Relaxed structures: PdAu2Zn2

Biaxial strain was applied to PdAu2Zn2 in the (0001) plane. Positive strain is tensile. Indices refer to the conventional cell of the ordered crystal (R-3m). The atoms and the rest of the lattice relaxed, so that the only stress is the imposed one.

PdAu2Zn2 (R-3m), relaxed in r2SCAN+D3(BJ):
{"group": "R-3m", "cell": {"a": 4.287, "c": 14.277}, "sites": [["Au", "6c", 0, 0, 0.2126], ["Pd", "3a", 0, 0, 0], ["Zn", "6c", 0, 0, 0.398]]}

PdAu2Zn2 (R-3m), relaxed in HISS:
{"group": "R-3m", "cell": {"a": 4.326, "c": 14.366}, "sites": [["Au", "6c", 0, 0, 0.2112], ["Pd", "3a", 0, 0, 0], ["Zn", "6c", 0, 0, 0.3975]]}

PdAu2Zn2 (R-3m), -0.5% biaxial strain in the (0001) plane, relaxed in r2SCAN:
{"group": "R-3m", "cell": {"a": 4.288, "c": 14.511}, "sites": [["Au", "6c", 0, 0, 0.2127], ["Pd", "3a", 0, 0, 0], ["Zn", "6c", 0, 0, 0.397]]}

PdAu2Zn2 (R-3m), -0.5% biaxial strain in the (0001) plane, relaxed in PBEsol:
{"group": "R-3m", "cell": {"a": 4.272, "c": 14.28}, "sites": [["Au", "6c", 0, 0, 0.2122], ["Pd", "3a", 0, 0, 0], ["Zn", "6c", 0, 0, 0.3982]]}

PdAu2Zn2 (R-3m), -0.5% biaxial strain in the (0001) plane, relaxed in r2SCAN+D3(BJ):
{"group": "R-3m", "cell": {"a": 4.266, "c": 14.362}, "sites": [["Au", "6c", 0, 0, 0.2126], ["Pd", "3a", 0, 0, 0], ["Zn", "6c", 0, 0, 0.3976]]}

PdAu2Zn2 (R-3m), -0.5% biaxial strain in the (0001) plane, relaxed in HSE06:
{"group": "R-3m", "cell": {"a": 4.313, "c": 14.5}, "sites": [["Au", "6c", 0, 0, 0.2114], ["Pd", "3a", 0, 0, 0], ["Zn", "6c", 0, 0, 0.3972]]}

PdAu2Zn2 (R-3m), -1% biaxial strain in the (0001) plane, relaxed in r2SCAN:
{"group": "R-3m", "cell": {"a": 4.266, "c": 14.608}, "sites": [["Au", "6c", 0, 0, 0.2127], ["Pd", "3a", 0, 0, 0], ["Zn", "6c", 0, 0, 0.3965]]}

PdAu2Zn2 (R-3m), -1% biaxial strain in the (0001) plane, relaxed in PBEsol:
{"group": "R-3m", "cell": {"a": 4.251, "c": 14.369}, "sites": [["Au", "6c", 0, 0, 0.2122], ["Pd", "3a", 0, 0, 0], ["Zn", "6c", 0, 0, 0.3978]]}

PdAu2Zn2 (R-3m), -1% biaxial strain in the (0001) plane, relaxed in r2SCAN+D3(BJ):
{"group": "R-3m", "cell": {"a": 4.244, "c": 14.452}, "sites": [["Au", "6c", 0, 0, 0.2126], ["Pd", "3a", 0, 0, 0], ["Zn", "6c", 0, 0, 0.3972]]}

PdAu2Zn2 (R-3m), -1% biaxial strain in the (0001) plane, relaxed in HSE06:
{"group": "R-3m", "cell": {"a": 4.291, "c": 14.588}, "sites": [["Au", "6c", 0, 0, 0.2115], ["Pd", "3a", 0, 0, 0], ["Zn", "6c", 0, 0, 0.3969]]}

PdAu2Zn2 (R-3m), -1.5% biaxial strain in the (0001) plane, relaxed in r2SCAN:
{"group": "R-3m", "cell": {"a": 4.245, "c": 14.712}, "sites": [["Au", "6c", 0, 0, 0.2128], ["Pd", "3a", 0, 0, 0], ["Zn", "6c", 0, 0, 0.3961]]}

PdAu2Zn2 (R-3m), -1.5% biaxial strain in the (0001) plane, relaxed in PBEsol:
{"group": "R-3m", "cell": {"a": 4.229, "c": 14.46}, "sites": [["Au", "6c", 0, 0, 0.2123], ["Pd", "3a", 0, 0, 0], ["Zn", "6c", 0, 0, 0.3974]]}

PdAu2Zn2 (R-3m), -1.5% biaxial strain in the (0001) plane, relaxed in r2SCAN+D3(BJ):
{"group": "R-3m", "cell": {"a": 4.223, "c": 14.549}, "sites": [["Au", "6c", 0, 0, 0.2126], ["Pd", "3a", 0, 0, 0], ["Zn", "6c", 0, 0, 0.3968]]}

PdAu2Zn2 (R-3m), -1.5% biaxial strain in the (0001) plane, relaxed in HISS:
{"group": "R-3m", "cell": {"a": 4.261, "c": 14.621}, "sites": [["Au", "6c", 0, 0, 0.2115], ["Pd", "3a", 0, 0, 0], ["Zn", "6c", 0, 0, 0.3967]]}

PdAu2Zn2 (R-3m), -1.5% biaxial strain in the (0001) plane, relaxed in HSE06:
{"group": "R-3m", "cell": {"a": 4.27, "c": 14.678}, "sites": [["Au", "6c", 0, 0, 0.2116], ["Pd", "3a", 0, 0, 0], ["Zn", "6c", 0, 0, 0.3966]]}

PdAu2Zn2 (R-3m), -1.5% biaxial strain in the (0001) plane, other dimensions held, relaxed in r2SCAN:
{"group": "R-3m", "cell": {"a": 4.245, "c": 14.418}, "sites": [["Au", "6c", 0, 0, 0.2126], ["Pd", "3a", 0, 0, 0], ["Zn", "6c", 0, 0, 0.3973]]}

PdAu2Zn2 (R-3m), -1.5% biaxial strain in the (0001) plane, other dimensions held, relaxed in PBEsol:
{"group": "R-3m", "cell": {"a": 4.229, "c": 14.193}, "sites": [["Au", "6c", 0, 0, 0.2122], ["Pd", "3a", 0, 0, 0], ["Zn", "6c", 0, 0, 0.3985]]}

PdAu2Zn2 (R-3m), -1.5% biaxial strain in the (0001) plane, other dimensions held, relaxed in r2SCAN+D3(BJ):
{"group": "R-3m", "cell": {"a": 4.223, "c": 14.277}, "sites": [["Au", "6c", 0, 0, 0.2125], ["Pd", "3a", 0, 0, 0], ["Zn", "6c", 0, 0, 0.3979]]}

PdAu2Zn2 (R-3m), -1.5% biaxial strain in the (0001) plane, other dimensions held, relaxed in HSE06:
{"group": "R-3m", "cell": {"a": 4.27, "c": 14.418}, "sites": [["Au", "6c", 0, 0, 0.2115], ["Pd", "3a", 0, 0, 0], ["Zn", "6c", 0, 0, 0.3975]]}
